Relaxed structures: Hf2SSe3

Biaxial strain was applied to a sheet of Hf2SSe3 in its plane. Positive strain is tensile. Only the atoms relaxed in the strained cells.

A sheet of Hf2SSe3, relaxed in PBE:
12
Lattice="3.7461 0 0 0 12.9462 0 0 0 16.2271" pbc="T T F"
Se 0 5.351 6.549
Se 1.873 8.611 6.483
Se 0 11.921 6.486
S 1.873 2.173 6.769
Hf 1.873 0 8.114
Hf 1.873 6.473 8.114
Hf 0 9.739 8.066
Hf 0 3.207 8.161
S 1.873 10.773 9.458
Se 0 1.025 9.742
Se 1.873 4.336 9.744
Se 0 7.596 9.678

A sheet of Hf2SSe3, +1.5% biaxial strain in its plane, relaxed in PBE:
12
Lattice="3.8023 0 0 0 13.1403 0 0 0 16.2271" pbc="T T F"
Se 1.901 8.742 6.511
Se 0 12.098 6.511
Se 0 5.433 6.572
S 1.901 2.202 6.792
Hf 1.901 0 8.114
Hf 1.901 6.57 8.114
Hf 0 9.887 8.072
Hf 0 3.254 8.155
S 1.901 10.938 9.435
Se 0 1.042 9.717
Se 1.901 4.398 9.716
Se 0 7.707 9.655

A sheet of Hf2SSe3, +3% biaxial strain in its plane, relaxed in PBE:
12
Lattice="3.8585 0 0 0 13.3345 0 0 0 16.2271" pbc="T T F"
Se 1.929 8.874 6.539
Se 0 12.275 6.536
Se 0 5.516 6.596
S 1.929 2.231 6.817
Hf 1.929 0 8.114
Hf 1.929 6.667 8.114
Hf 0 10.034 8.077
Hf 0 3.3 8.15
S 1.929 11.103 9.41
Se 0 7.819 9.631
Se 0 1.059 9.691
Se 1.929 4.46 9.688

A sheet of Hf2SSe3, +6% biaxial strain in its plane, relaxed in PBE:
12
Lattice="3.9709 0 0 0 13.7229 0 0 0 16.2271" pbc="T T F"
Se 0 5.679 6.649
Se 1.985 9.137 6.596
Se 0 12.631 6.588
S 1.985 2.291 6.872
Hf 1.985 0 8.114
Hf 0 3.392 8.145
Hf 1.985 6.861 8.114
Hf 0 10.331 8.083
S 1.985 11.432 9.355
Se 0 1.092 9.639
Se 1.985 4.586 9.632
Se 0 8.044 9.578
